Relaxed structures from a DFT study of Ru on Ti's site in Pb2ZrTiO6 (R3m)

They can include metastable forms and reference structures, such as a clean host or a free molecule. Learned potentials proposed many of the starting structures, and made any amorphous part.

A periodic cell (O36Pb12RuTi5Zr6, charge +4), relaxed in DD-RSH-CAM:
60
Lattice="5.7339 -6.621 -4.7477 -2.867 8.2762 -4.7477 5.7339 6.621 4.7477" pbc="T T T"
O 4.151 2.435 -7.628
Ru 2.858 1.618 -6.412
O 4.197 0.879 -5.478
O 2.836 3.098 -5.469
O 5.695 -1.651 -5.332
O 4.287 5.689 -5.327
O 1.43 5.802 -5.323
O 7.13 5.775 -5.273
Pb 2.819 -1.632 -4.656
Pb 5.753 3.36 -4.698
Zr 2.857 5.038 -3.853
Zr 8.577 4.981 -3.894
Zr 5.789 -0.006 -3.829
O 4.159 -0.821 -2.902
O 5.682 1.747 -2.865
O 7.088 4.047 -2.878
O 4.378 4.117 -2.894
O 1.29 4.181 -2.882
O 8.702 6.806 -2.9
O 4.214 9.094 -2.865
O 7.123 -0.988 -2.812
O 2.951 6.699 -2.837
O 7.278 8.948 -2.841
O 1.534 9.012 -2.841
Pb 5.947 -3.141 -2.496
Pb 2.895 1.57 -2.398
Pb 8.579 1.816 -2.41
Pb 0.135 6.492 -2.395
Pb 5.484 6.607 -2.403
Ti 2.91 -1.695 -1.47
Ti -0.008 3.292 -1.487
Ti 5.712 3.321 -1.487
Ti 2.829 8.332 -1.457
Ti 8.641 -1.651 -1.424
O 7.346 7.381 -0.753
O 2.757 -0.01 -0.586
O 10.037 2.435 -0.583
O 1.372 2.455 -0.569
O 4.271 2.468 -0.56
O 7.128 2.481 -0.55
O 5.65 4.973 -0.587
O 1.42 7.435 -0.568
O 4.333 7.492 -0.583
O 4.315 12.384 -0.586
O 8.512 -0.055 -0.509
O 2.861 9.923 -0.535
Pb 0.165 0.109 -0.179
Pb 5.842 0.094 -0.039
Pb 2.847 4.84 -0.016
Pb 5.657 9.934 0.057
Zr 2.949 1.621 0.906
Zr 8.618 1.644 0.872
Zr 5.578 6.573 0.934
O 8.545 3.425 1.834
O 7.159 5.733 1.84
O 4.339 10.659 1.84
O 2.778 3.371 1.854
O 4.139 5.722 1.935
O 5.745 8.355 1.859
Pb 5.878 3.324 2.309

A periodic cell (O36Pb12RuTi5Zr6, charge +3, net moment 1 μB), relaxed in DD-RSH-CAM:
60
Lattice="5.7339 -6.621 -4.7477 -2.867 8.2762 -4.7477 5.7339 6.621 4.7477" pbc="T T T"
O 4.135 2.467 -7.621
Ru 2.763 1.703 -6.4
O 4.241 5.761 -5.355
O 5.721 -1.672 -5.3
O 4.153 0.853 -5.324
O 2.82 3.261 -5.348
O 6.985 5.544 -5.255
O 1.329 5.779 -5.284
Pb 0.04 3.298 -4.739
Pb 2.913 8.258 -4.746
Pb 5.956 3.502 -4.63
Zr 5.819 -0.112 -3.903
Zr 2.903 4.914 -3.906
Zr 8.677 5.042 -3.823
O 5.673 1.803 -3.079
O 4.216 -0.839 -2.861
O 1.335 4.119 -2.859
O 4.484 4.186 -2.904
O 2.797 6.673 -2.921
O 1.491 9.009 -2.864
O 4.206 9.019 -2.866
O 7.238 -0.906 -2.826
O 7.168 4.027 -2.823
O 8.525 6.769 -2.841
O 7.212 9.084 -2.825
Pb 5.908 -3.303 -2.486
Pb 2.871 1.509 -2.451
Pb 8.651 1.86 -2.453
Pb 0.33 6.554 -2.536
Pb 5.622 6.683 -2.447
Ti 2.898 -1.7 -1.505
Ti 8.573 -1.617 -1.482
Ti 0.012 3.299 -1.491
Ti 2.857 8.291 -1.456
Ti 5.717 3.362 -1.44
O 2.769 -0.019 -0.582
O 1.349 2.416 -0.566
O 7.12 2.434 -0.589
O 4.282 2.483 -0.601
O 10.01 2.469 -0.579
O 1.437 7.381 -0.607
O 4.272 7.415 -0.58
O 7.154 7.527 -0.613
O 4.211 12.443 -0.596
O 8.587 -0.096 -0.495
O 5.725 4.934 -0.534
O 2.792 9.876 -0.516
Pb 0.139 0.112 -0.175
Pb 2.934 4.874 -0.011
Pb 8.566 4.97 0.053
Zr 8.565 1.664 0.85
Zr 2.898 1.621 0.877
Zr 5.672 6.613 0.908
O 2.759 3.371 1.823
O 8.504 3.429 1.841
O 7.239 5.81 1.843
O 5.701 8.363 1.884
O 4.356 10.674 1.878
O 4.248 5.648 1.957
Pb 5.743 3.321 2.355

A periodic cell (O36Pb12RuTi5Zr6, charge +2, net moment 2 μB), relaxed in DD-RSH-CAM:
60
Lattice="5.7339 -6.621 -4.7477 -2.867 8.2762 -4.7477 5.7339 6.621 4.7477" pbc="T T T"
O 4.164 2.457 -7.612
Ru 2.78 1.703 -6.393
O 2.819 3.269 -5.354
O 5.737 -1.64 -5.322
O 4.196 0.886 -5.34
O 1.426 5.806 -5.337
O 4.324 5.773 -5.315
O 7.169 5.796 -5.306
Pb 2.873 -1.685 -4.681
Pb 5.809 3.345 -4.694
Pb 2.858 8.284 -4.729
Zr 2.879 4.944 -3.892
Zr 5.835 -0.021 -3.815
Zr 8.615 4.999 -3.843
O 4.245 -0.872 -2.895
O 5.727 1.755 -2.874
O 4.399 4.118 -2.874
O 7.09 4.086 -2.894
O 1.323 4.15 -2.876
O 2.843 6.683 -2.88
O 8.561 6.771 -2.868
O 1.505 9.026 -2.871
O 4.196 9.063 -2.87
O 7.249 -0.928 -2.837
O 7.248 9.078 -2.849
Pb 0.239 6.509 -2.463
Pb 5.771 -3.185 -2.429
Pb 2.872 1.608 -2.398
Pb 8.669 1.728 -2.392
Pb 5.599 6.523 -2.428
Ti 2.865 -1.657 -1.48
Ti 8.63 -1.651 -1.456
Ti 0.016 3.318 -1.473
Ti 5.733 3.283 -1.475
Ti 2.869 8.303 -1.468
O 2.836 -0.001 -0.585
O 8.629 -0.011 -0.556
O 1.421 2.49 -0.57
O 4.311 2.485 -0.556
O 7.17 2.494 -0.566
O 10.049 2.489 -0.57
O 5.724 4.963 -0.586
O 1.416 7.458 -0.577
O 4.287 7.454 -0.581
O 7.19 7.512 -0.624
O 2.847 9.93 -0.561
O 4.303 12.435 -0.573
Pb 2.93 4.889 0.012
Pb 5.713 9.925 0.025
Zr 2.867 1.643 0.907
Zr 8.568 1.65 0.87
Zr 5.71 6.612 0.887
O 8.581 3.426 1.836
O 2.893 3.396 1.872
O 4.242 5.744 1.897
O 7.261 5.773 1.857
O 5.742 8.371 1.871
O 4.362 10.695 1.876
Pb 5.735 3.308 2.345
Pb 5.759 6.639 4.629

A periodic cell (O36Pb12RuTi5Zr6, charge +1, net moment 3 μB), relaxed in DD-RSH-CAM:
60
Lattice="5.7339 -6.621 -4.7477 -2.867 8.2762 -4.7477 5.7339 6.621 4.7477" pbc="T T T"
O 4.201 2.428 -7.6
Ru 2.868 1.656 -6.343
O 5.729 -1.659 -5.331
O 4.257 0.855 -5.346
O 2.869 3.265 -5.343
O 1.425 5.798 -5.332
O 4.313 5.795 -5.326
O 7.168 5.819 -5.316
Pb 2.871 -1.643 -4.728
Pb -0.001 3.311 -4.724
Pb 5.735 3.311 -4.727
Pb 2.877 8.288 -4.727
Zr 5.748 0.006 -3.857
Zr 2.868 4.961 -3.866
Zr 8.603 4.964 -3.852
O 4.223 -0.882 -2.883
O 7.231 -0.889 -2.873
O 5.718 1.759 -2.88
O 1.342 4.102 -2.878
O 4.387 4.106 -2.877
O 7.086 4.086 -2.878
O 2.869 6.704 -2.881
O 8.601 6.742 -2.855
O 1.513 9.04 -2.878
O 4.215 9.051 -2.879
O 7.267 9.049 -2.849
Pb 5.754 -3.209 -2.407
Pb 2.876 1.65 -2.4
Pb 8.627 1.678 -2.382
Pb 0.086 6.594 -2.399
Pb 5.652 6.571 -2.411
Ti 2.867 -1.653 -1.484
Ti 8.616 -1.653 -1.475
Ti 0.008 3.309 -1.484
Ti 5.74 3.302 -1.484
Ti 2.87 8.297 -1.481
O 2.84 -0.003 -0.582
O 8.621 -0.007 -0.574
O 1.412 2.471 -0.572
O 4.305 2.481 -0.569
O 7.159 2.484 -0.567
O 10.056 2.468 -0.571
O 5.73 4.963 -0.59
O 1.44 7.454 -0.581
O 4.295 7.456 -0.588
O 7.217 7.471 -0.594
O 2.866 9.933 -0.572
O 4.303 12.434 -0.571
Pb 2.877 4.964 0.024
Zr 2.882 1.662 0.89
Zr 8.6 1.659 0.893
Zr 5.731 6.62 0.881
O 2.869 3.41 1.87
O 8.591 3.409 1.865
O 7.242 5.742 1.868
O 4.224 5.751 1.873
O 5.735 8.369 1.868
O 4.374 10.698 1.867
Pb 5.755 3.341 2.356
Pb 5.745 6.636 4.656

A periodic cell (O36Pb12RuTi5Zr6, net moment 2 μB), relaxed in DD-RSH-CAM:
60
Lattice="5.7339 -6.621 -4.7477 -2.867 8.2762 -4.7477 5.7339 6.621 4.7477" pbc="T T T"
O 4.208 2.434 -7.598
Ru 2.862 1.652 -6.363
O 5.742 -1.678 -5.321
O 4.362 0.824 -5.294
O 2.901 3.362 -5.294
O 1.412 5.815 -5.316
O 4.311 5.825 -5.314
O 7.17 5.823 -5.337
Pb 2.887 -1.605 -4.731
Pb 0.034 3.316 -4.729
Pb 5.663 3.273 -4.74
Pb 2.872 8.263 -4.717
Zr 5.729 0.013 -3.856
Zr 2.866 4.946 -3.861
Zr 8.593 4.94 -3.868
O 4.214 -0.867 -2.868
O 7.259 -0.874 -2.88
O 5.731 1.76 -2.865
O 1.349 4.081 -2.867
O 4.391 4.105 -2.86
O 7.086 4.085 -2.876
O 2.889 6.72 -2.884
O 8.616 6.698 -2.89
O 1.503 9.043 -2.882
O 4.214 9.059 -2.892
O 7.242 9.077 -2.88
Pb 5.737 -3.289 -2.36
Pb 2.878 1.659 -2.396
Pb 8.603 1.673 -2.394
Pb 0.003 6.613 -2.359
Pb 5.697 6.591 -2.407
Ti 2.864 -1.651 -1.484
Ti 8.602 -1.648 -1.485
Ti 0.003 3.304 -1.483
Ti 5.746 3.313 -1.487
Ti 2.874 8.28 -1.488
O 2.839 0.002 -0.582
O 8.623 0.003 -0.588
O 1.411 2.462 -0.575
O 4.306 2.486 -0.569
O 7.161 2.488 -0.575
O 10.044 2.465 -0.588
O 5.74 4.967 -0.587
O 1.469 7.438 -0.572
O 4.306 7.453 -0.594
O 7.21 7.459 -0.586
O 2.872 9.929 -0.591
O 4.293 12.428 -0.591
Pb 2.853 4.98 0.03
Zr 2.881 1.662 0.875
Zr 8.595 1.676 0.886
Zr 5.733 6.623 0.872
O 2.861 3.402 1.865
O 8.59 3.422 1.865
O 4.23 5.747 1.861
O 7.246 5.755 1.86
O 5.739 8.368 1.857
O 4.379 10.694 1.861
Pb 5.742 3.324 2.358
Pb 5.709 6.607 4.684

A periodic cell (O36Pb12RuTi5Zr6, charge -1, net moment 1 μB), relaxed in DD-RSH-CAM:
60
Lattice="5.7339 -6.621 -4.7477 -2.867 8.2762 -4.7477 5.7339 6.621 4.7477" pbc="T T T"
O 4.256 2.441 -7.641
Pb 2.845 4.952 -7.066
Ru 2.855 1.646 -6.369
O 5.707 -1.692 -5.284
O 4.34 0.774 -5.273
O 2.799 3.403 -5.266
O 1.417 5.836 -5.303
O 4.312 5.811 -5.295
O 7.158 5.789 -5.332
Pb 5.735 -6.599 -4.737
Pb 2.958 -1.562 -4.715
Pb 0.118 3.247 -4.732
Pb 5.662 3.316 -4.708
Pb 2.86 8.254 -4.694
Zr 8.611 4.919 -3.863
Zr 5.765 0.008 -3.846
Zr 2.846 4.958 -3.836
O 7.26 -0.894 -2.851
O 4.205 -0.847 -2.868
O 5.673 1.756 -2.86
O 4.337 4.064 -2.865
O 7.034 4.092 -2.869
O 2.851 6.737 -2.869
O 8.577 6.667 -2.886
O 1.489 9.035 -2.882
O 4.199 9.059 -2.865
O 7.199 9.057 -2.865
O 1.311 4.069 -2.849
Pb 3.025 1.667 -2.419
Pb 8.806 1.67 -2.409
Pb 2.833 11.583 -2.362
Pb 5.796 6.63 -2.341
Pb -0.055 6.738 -2.343
Ti 2.844 -1.656 -1.468
Ti 8.593 -1.634 -1.47
Ti 0.039 3.332 -1.467
Ti 5.785 3.305 -1.474
Ti 2.88 8.256 -1.479
O 2.852 -0.011 -0.585
O 8.622 -0.013 -0.559
O 10.045 2.447 -0.568
O 1.41 2.474 -0.572
O 4.3 2.457 -0.592
O 5.668 4.928 -0.558
O 1.437 7.441 -0.56
O 4.245 7.438 -0.553
O 2.834 9.919 -0.583
O 4.298 12.403 -0.565
O 7.145 2.495 -0.55
O 7.075 7.4 -0.512
Pb 2.919 4.991 0.053
Zr 2.876 1.676 0.865
Zr 8.576 1.689 0.883
Zr 5.781 6.603 0.895
O 2.901 3.41 1.864
O 8.647 3.41 1.884
O 7.239 5.698 1.903
O 4.2 5.765 1.884
O 5.656 8.35 1.885
O 4.333 10.66 1.904

A periodic cell (O36Pb12RuTi5Zr6, charge -2), relaxed in DD-RSH-CAM:
60
Lattice="5.7339 -6.621 -4.7477 -2.867 8.2762 -4.7477 5.7339 6.621 4.7477" pbc="T T T"
O 4.291 2.45 -7.66
Pb 2.801 4.852 -7.053
Ru 2.855 1.653 -6.372
O 5.718 -1.709 -5.27
O 4.317 5.808 -5.291
O 7.164 5.785 -5.348
O 1.42 5.857 -5.293
O 4.418 0.747 -5.226
O 2.781 3.452 -5.216
Pb 2.98 -1.465 -4.733
Pb 0.164 3.212 -4.731
Pb 5.601 3.28 -4.712
Pb 2.849 8.259 -4.703
Pb 8.567 8.272 -4.679
Zr 8.611 4.893 -3.88
Zr 5.782 0.003 -3.836
Zr 2.847 4.98 -3.817
O 7.289 -0.909 -2.854
O 4.214 -0.829 -2.862
O 5.698 1.756 -2.863
O 4.34 4.059 -2.865
O 7.031 4.085 -2.882
O 8.583 6.618 -2.907
O 2.863 6.765 -2.865
O 1.492 9.041 -2.9
O 4.19 9.087 -2.887
O 7.155 9.079 -2.91
O 1.306 4.082 -2.843
Pb 3.015 1.645 -2.415
Pb 8.813 1.677 -2.415
Pb 2.799 11.562 -2.366
Pb 5.899 6.706 -2.348
Pb -0.124 6.785 -2.343
Ti 2.847 -1.669 -1.471
Ti 8.574 -1.639 -1.47
Ti 0.035 3.342 -1.466
Ti 5.791 3.329 -1.49
Ti 2.888 8.241 -1.487
O 2.865 0 -0.607
O 8.613 -0.012 -0.574
O 1.428 2.488 -0.592
O 4.314 2.455 -0.611
O 7.153 2.504 -0.575
O 10.042 2.452 -0.588
O 5.676 4.927 -0.559
O 1.468 7.433 -0.56
O 4.256 7.457 -0.556
O 2.828 9.927 -0.608
O 4.305 12.398 -0.575
O 7.056 7.386 -0.471
Pb 2.915 4.985 0.053
Zr 2.876 1.678 0.843
Zr 8.562 1.72 0.867
Zr 5.777 6.589 0.905
O 2.919 3.408 1.853
O 8.667 3.429 1.89
O 7.255 5.701 1.899
O 4.199 5.758 1.879
O 5.666 8.346 1.882
O 4.33 10.637 1.898
